Relaxed structures: WP2

The amount of Ag in WP2 was varied, by putting it in place of one W atom in cells of 48, 30 and 18 atoms. In each cell the atoms and the lattice relaxed.

WP2 (C2/m), relaxed in r2SCAN+SOC:
{"group": "C2/m", "cell": {"a": 8.485, "b": 3.19, "c": 7.472, "beta": 119.28}, "sites": [["P", "4i", 0.0999, 0.5, 0.9007], ["P", "4i", 0.1385, 0, 0.5252], ["W", "4i", 0.158, 0, 0.2065]]}

WP2 (C2/m), relaxed in HSEsol+SOC:
{"group": "C2/m", "cell": {"a": 8.41, "b": 3.132, "c": 7.433, "beta": 119.45}, "sites": [["P", "4i", 0.1002, 0.5, 0.8991], ["P", "4i", 0.1376, 0, 0.5235], ["W", "4i", 0.1585, 0, 0.2069]]}

Ag substituting for W in WP2 (C2/m), 6.25% Ag, relaxed in r2SCAN:
48
Lattice="8.5208 0 0.0024 3.6689 6.4238 -6.5232 -3.6689 6.4238 6.5232" pbc="T T T"
P 6.778 6.424 -5.945
Ag 4.402 6.424 -5.054
P 5.016 4.697 -3.364
P 9.244 6.424 -3.419
P 5.016 8.15 -3.364
P 2.922 3.197 -3.1
P 7.165 4.831 -3.107
P 7.165 8.017 -3.107
P 2.922 9.65 -3.1
P 2.84 6.424 -3.012
W 3.669 1.605 -1.353
W 7.937 3.24 -1.367
W 7.937 9.608 -1.367
W 3.669 11.242 -1.353
W 3.666 4.811 -1.348
W 7.91 6.424 -1.347
W 3.666 8.036 -1.348
P 1.216 1.694 -0.706
P 1.208 4.826 -0.653
P 5.458 6.424 -0.656
P 1.208 8.021 -0.653
P 1.216 11.153 -0.706
P 5.478 3.198 -0.644
P 5.478 9.65 -0.644
P 7.278 1.7 0.546
P 7.278 11.147 0.546
P 7.294 4.836 0.641
P 7.294 8.012 0.641
P 3.057 3.242 0.658
P 3.04 6.424 0.674
P 3.057 9.606 0.658
W 4.857 1.624 1.328
W 0.585 3.263 1.325
W 0.585 9.585 1.325
W 4.857 11.224 1.328
W 4.844 4.836 1.354
W 0.584 6.424 1.353
W 4.844 8.012 1.354
P 5.605 3.21 3.081
P 1.355 4.828 3.115
P 5.59 6.424 3.123
P 1.355 8.019 3.115
P 5.605 9.637 3.081
P 3.528 4.828 3.448
P -0.757 6.424 3.433
P 3.528 8.019 3.448
W 4.264 6.424 5.276
P 1.787 6.424 5.926

Ag substituting for W in WP2 (C2/m), 6.25% Ag, relaxed in PBEsol:
48
Lattice="8.4975 0 0.0037 3.6578 6.3201 -6.5075 -3.6578 6.3201 6.5075" pbc="T T T"
P 6.741 6.32 -5.917
Ag 4.375 6.32 -5.085
P 9.212 6.32 -3.399
P 4.999 4.636 -3.349
P 4.999 8.004 -3.349
P 2.918 3.148 -3.097
P 7.153 4.753 -3.099
P 7.153 7.887 -3.099
P 2.918 9.492 -3.097
P 2.845 6.32 -3.03
W 7.917 3.18 -1.356
W 7.917 9.46 -1.356
W 3.663 1.575 -1.346
W 3.659 4.737 -1.344
W 7.886 6.32 -1.333
W 3.659 7.903 -1.344
W 3.663 11.065 -1.346
P 1.234 1.661 -0.714
P 5.476 3.149 -0.66
P 1.222 4.75 -0.659
P 5.458 6.32 -0.665
P 1.222 7.89 -0.659
P 5.476 9.491 -0.66
P 1.234 10.979 -0.714
P 7.246 1.665 0.567
P 7.257 4.754 0.649
P 7.257 7.886 0.649
P 7.246 10.975 0.567
P 3.031 3.185 0.672
P 3.012 6.32 0.687
P 3.031 9.455 0.672
W 4.843 1.595 1.329
W 0.585 3.202 1.323
W 4.825 4.757 1.35
W 0.58 6.32 1.349
W 4.825 7.883 1.35
W 0.585 9.438 1.323
W 4.843 11.045 1.329
P 5.586 3.162 3.082
P 1.347 4.748 3.111
P 5.57 6.32 3.12
P 1.347 7.892 3.111
P 5.586 9.478 3.082
P 3.519 4.752 3.436
P -0.752 6.32 3.416
P 3.519 7.888 3.436
W 4.253 6.32 5.259
P 1.802 6.32 5.895

Ag substituting for W in WP2 (C2/m), 6.25% Ag, relaxed in r2SCAN+SOC:
48
Lattice="8.5226 0 0.0034 3.6689 6.4252 -6.5197 -3.6689 6.4252 6.5197" pbc="T T T"
P 6.779 6.425 -5.94
Ag 4.403 6.425 -5.049
P 5.017 4.698 -3.363
P 9.245 6.425 -3.419
P 5.017 8.153 -3.363
P 2.922 3.197 -3.099
P 7.165 4.832 -3.104
P 7.165 8.018 -3.104
P 2.922 9.653 -3.099
P 2.84 6.425 -3.007
W 3.669 1.607 -1.352
W 7.938 3.241 -1.364
W 7.938 9.61 -1.364
W 3.669 11.244 -1.352
W 3.667 4.811 -1.345
W 7.911 6.425 -1.346
W 3.667 8.04 -1.345
P 1.216 1.694 -0.707
P 1.209 4.827 -0.654
P 5.459 6.425 -0.657
P 1.209 8.023 -0.654
P 1.216 11.156 -0.707
P 5.479 3.198 -0.644
P 5.479 9.652 -0.644
P 7.281 1.7 0.548
P 7.281 11.15 0.548
P 7.296 4.836 0.642
P 7.296 8.015 0.642
P 3.057 3.242 0.659
P 3.042 6.425 0.676
P 3.057 9.609 0.659
W 4.858 1.625 1.326
W 0.586 3.264 1.324
W 0.585 6.425 1.349
W 0.586 9.586 1.324
W 4.858 11.225 1.326
W 4.845 4.836 1.353
W 4.845 8.014 1.353
P 5.607 3.211 3.08
P 1.355 4.83 3.113
P 5.592 6.425 3.122
P 1.355 8.021 3.113
P 5.607 9.639 3.08
P 3.528 4.83 3.447
P -0.756 6.425 3.43
P 3.528 8.021 3.447
W 4.266 6.425 5.274
P 1.788 6.425 5.923

Ag substituting for W in WP2 (C2/m), 6.25% Ag, relaxed in HSE06:
48
Lattice="8.5065 0 -0.02 3.6798 6.3305 -6.5217 -3.6798 6.3305 6.5217" pbc="T T T"
P 6.79 6.33 -5.949
Ag 4.43 6.33 -5.109
P 5.019 4.663 -3.351
P 9.229 6.33 -3.402
P 5.019 7.998 -3.351
P 2.928 3.158 -3.112
P 7.159 4.761 -3.124
P 2.835 6.33 -3.061
P 7.159 7.9 -3.124
P 2.928 9.503 -3.112
W 3.67 1.572 -1.367
W 7.925 3.179 -1.39
W 3.662 4.75 -1.359
W 3.662 7.911 -1.359
W 7.925 9.482 -1.39
W 3.67 11.088 -1.367
W 7.885 6.33 -1.35
P 1.23 1.667 -0.71
P 5.472 3.152 -0.68
P 1.207 4.759 -0.661
P 5.448 6.33 -0.682
P 1.207 7.902 -0.661
P 5.472 9.509 -0.68
P 1.23 10.993 -0.71
P 7.256 1.668 0.53
P 7.256 10.993 0.53
P 7.277 4.763 0.63
P 7.277 7.898 0.63
P 3.048 3.193 0.666
P 3.021 6.33 0.685
P 3.048 9.468 0.666
W 4.853 1.597 1.325
W 0.588 3.195 1.325
W 4.829 4.767 1.347
W 4.829 7.894 1.347
W 0.588 9.466 1.325
W 4.853 11.064 1.325
W 0.577 6.33 1.362
P 5.596 3.166 3.074
P 1.347 4.757 3.116
P 5.57 6.33 3.111
P 1.347 7.904 3.116
P 5.596 9.495 3.074
P 3.505 4.758 3.42
P -0.774 6.33 3.411
P 3.505 7.902 3.42
W 4.236 6.33 5.249
P 1.775 6.33 5.896

Ag substituting for W in WP2 (C2/m), 10% Ag, relaxed in r2SCAN:
30
Lattice="-3.6451 0 6.4807 4.8984 0 6.5271 4.2718 8.1347 0.0232" pbc="T T T"
Ag 0.775 0 1.498
P 1.364 4.874 3.078
P 1.384 1.773 3.157
P 5.656 6.361 3.18
P 3.528 4.868 3.421
P -0.783 0 3.534
W 0.027 4.848 5.148
W 0.018 1.725 5.156
W 4.299 3.287 5.171
W 4.29 6.409 5.179
P 1.821 6.41 5.801
P 1.772 0 5.926
P 1.848 3.26 5.865
P 6.12 4.875 5.888
P -0.487 0 7.094
P 3.658 1.713 7.061
P -0.602 3.266 7.129
P 7.93 6.422 7.084
P 3.67 4.869 7.152
W 1.218 1.708 7.826
W 5.484 3.296 7.835
W 1.212 4.839 7.812
W 5.49 6.427 7.85
P 1.973 0 9.6
P 1.991 3.261 9.582
P -0.105 1.623 9.939
P 4.154 3.266 9.925
P 4.166 6.512 9.963
W 0.64 0 11.764
P 2.448 1.724 12.305

Ag substituting for W in WP2 (C2/m), 10% Ag, relaxed in PBEsol:
30
Lattice="-3.6612 0 6.5006 4.8628 0 6.515 4.262 7.9415 0.0072" pbc="T T T"
Ag 0.726 0 1.42
P 1.351 4.759 3.093
P 1.361 1.693 3.166
P 5.623 6.248 3.173
P 3.522 4.76 3.408
P -0.804 0 3.483
W 0.009 1.622 5.159
W 4.273 3.195 5.163
W 0.011 4.747 5.156
W 4.271 6.32 5.166
P 1.834 3.175 5.849
P 1.823 6.28 5.792
P 1.783 0 5.884
P 6.096 4.767 5.856
P -0.551 0 7.126
P 3.604 1.672 7.08
P 7.866 6.27 7.087
P -0.635 3.177 7.157
P 3.627 4.764 7.164
W 1.189 1.635 7.842
W 5.446 3.205 7.833
W 1.184 4.737 7.825
W 5.451 6.307 7.849
P 1.911 0 9.631
P 1.951 3.183 9.601
P -0.141 1.576 9.945
P 4.123 3.182 9.916
P 4.121 6.366 9.952
W 0.581 0 11.759
P 2.424 1.662 12.3

Ag substituting for W in WP2 (C2/m), 10% Ag, relaxed in r2SCAN+SOC:
30
Lattice="-3.6452 0 6.4765 4.8991 0 6.5233 4.2721 8.1374 0.0234" pbc="T T T"
Ag 0.779 0 1.501
P 1.364 4.876 3.076
P 1.384 1.775 3.154
P 5.656 6.362 3.177
P 3.527 4.869 3.419
P -0.782 0 3.537
W 0.026 4.849 5.146
W 0.018 1.728 5.154
W 4.298 3.288 5.169
W 4.291 6.409 5.177
P 1.821 6.412 5.797
P 1.771 0 5.917
P 1.85 3.261 5.861
P 6.122 4.876 5.884
P -0.487 0 7.089
P 3.659 1.713 7.058
P -0.602 3.267 7.126
P 3.67 4.87 7.149
P 7.931 6.424 7.082
W 1.219 1.708 7.821
W 5.484 3.297 7.83
W 1.212 4.84 7.806
W 5.491 6.43 7.844
P 1.976 0 9.592
P 1.991 3.262 9.576
P -0.105 1.623 9.934
P 4.154 3.268 9.919
P 4.167 6.515 9.957
W 0.64 0 11.755
P 2.448 1.725 12.297

Ag substituting for W in WP2 (C2/m), 10% Ag, relaxed in HSE06:
30
Lattice="-3.6969 0 6.5293 4.8448 0 6.5069 4.2708 7.9271 -0.0112" pbc="T T T"
Ag 0.732 0 1.395
P 1.353 4.752 3.102
P 1.358 1.648 3.179
P 5.629 6.279 3.168
P 3.517 4.767 3.394
P -0.87 0 3.47
W 4.256 3.187 5.143
W 4.257 6.347 5.148
W -0.014 1.58 5.159
W -0.015 4.74 5.154
P 1.797 3.158 5.844
P 6.068 4.769 5.832
P 1.793 6.267 5.814
P 1.756 0 5.87
P -0.565 0 7.146
P 3.581 1.672 7.062
P 7.852 6.255 7.051
P -0.638 3.174 7.186
P 3.633 4.753 7.174
W 5.435 3.182 7.832
W 1.164 4.745 7.843
W 1.169 1.608 7.867
W 5.44 6.319 7.856
P 1.927 3.175 9.62
P 1.855 0 9.673
P 4.091 3.16 9.912
P 4.072 6.353 9.945
P -0.199 1.574 9.956
W 0.515 0 11.784
P 2.367 1.66 12.332

Ag substituting for W in WP2 (C2/m), 16.7% Ag, relaxed in r2SCAN:
18
Lattice="-4.309 -4.8656 -0.006 -4.309 4.8656 -0.006 3.7036 0 -6.5203" pbc="T T T"
P -1.865 -3.161 -5.988
P -1.865 3.161 -5.988
P -1.758 0 -5.915
W -0.006 -1.573 -5.202
W -0.006 1.573 -5.202
Ag -4.134 0 -5.086
P -3.535 -1.745 -3.383
P 0.736 0 -3.367
P -3.535 1.745 -3.383
P -1.367 -1.6 -3.083
P -1.367 1.6 -3.083
P -5.745 0 -3.041
W -4.917 -1.613 -1.375
W -4.917 1.613 -1.375
W -0.637 0 -1.262
P -3.092 -3.147 -0.701
P -3.126 0 -0.661
P -3.092 3.147 -0.701

Ag substituting for W in WP2 (C2/m), 16.7% Ag, relaxed in PBEsol:
18
Lattice="-4.2964 -4.7823 -0.0017 -4.2964 4.7823 -0.0017 3.6992 0 -6.4948" pbc="T T T"
P -1.866 -3.11 -5.93
P -1.771 0 -5.883
P -1.866 3.11 -5.93
W 0.002 -1.545 -5.174
W 0.002 1.545 -5.174
Ag -4.145 0 -5.094
P -3.527 -1.704 -3.359
P -3.527 1.704 -3.359
P 0.73 0 -3.338
P -1.356 -1.564 -3.073
P -1.356 1.564 -3.073
P -5.716 0 -3.035
W -4.898 -1.59 -1.36
W -4.898 1.59 -1.36
W -0.633 0 -1.254
P -3.061 -3.1 -0.714
P -3.095 0 -0.66
P -3.061 3.1 -0.714

Ag substituting for W in WP2 (C2/m), 16.7% Ag, relaxed in r2SCAN+SOC:
18
Lattice="-4.3103 -4.8655 -0.0067 -4.3103 4.8655 -0.0067 3.7037 0 -6.5169" pbc="T T T"
P -1.866 -3.162 -5.984
P -1.866 3.162 -5.984
P -1.759 0 -5.913
W -0.007 -1.572 -5.201
W -0.007 1.572 -5.201
Ag -4.133 0 -5.082
P -3.537 -1.747 -3.382
P 0.737 0 -3.366
P -3.537 1.747 -3.382
P -1.369 -1.6 -3.082
P -1.369 1.6 -3.082
P -5.747 0 -3.039
W -4.919 -1.614 -1.373
W -4.919 1.614 -1.373
W -0.638 0 -1.262
P -3.094 -3.147 -0.7
P -3.128 0 -0.664
P -3.094 3.147 -0.7

Ag substituting for W in WP2 (C2/m), 16.7% Ag, relaxed in HSEsol+SOC:
18
Lattice="-4.29 -4.7502 0.008 -4.29 4.7502 0.008 3.7084 0 -6.4718" pbc="T T T"
P -1.846 -3.088 -5.904
P -1.846 3.088 -5.904
P -1.724 0 -5.843
W 0.022 -1.555 -5.146
Ag -4.103 0 -5.074
W 0.022 1.555 -5.146
P -3.503 -1.666 -3.322
P 0.725 0 -3.313
P -3.503 1.666 -3.322
P -1.353 -1.559 -3.059
P -1.353 1.559 -3.059
P -5.735 0 -3.019
W -4.891 -1.57 -1.347
W -4.891 1.57 -1.347
W -0.635 0 -1.237
P -3.062 -3.078 -0.707
P -3.062 3.078 -0.707
P -3.106 0 -0.646

Ag substituting for W in WP2 (C2/m), 16.7% Ag, relaxed in HSE06:
18
Lattice="-4.3125 -4.7873 0.0067 -4.3125 4.7873 0.0067 3.7258 0 -6.5087" pbc="T T T"
P -1.856 -3.11 -5.949
P -1.726 0 -5.876
P -1.856 3.11 -5.949
W 0.02 -1.568 -5.176
W 0.02 1.568 -5.176
Ag -4.121 0 -5.098
P -3.52 -1.682 -3.341
P 0.73 0 -3.333
P -3.52 1.682 -3.341
P -1.362 -1.573 -3.076
P -1.362 1.573 -3.076
P -5.77 0 -3.035
W -4.917 -1.58 -1.358
W -4.917 1.58 -1.358
W -0.64 0 -1.246
P -3.084 -3.1 -0.71
P -3.084 3.1 -0.71
P -3.128 0 -0.649
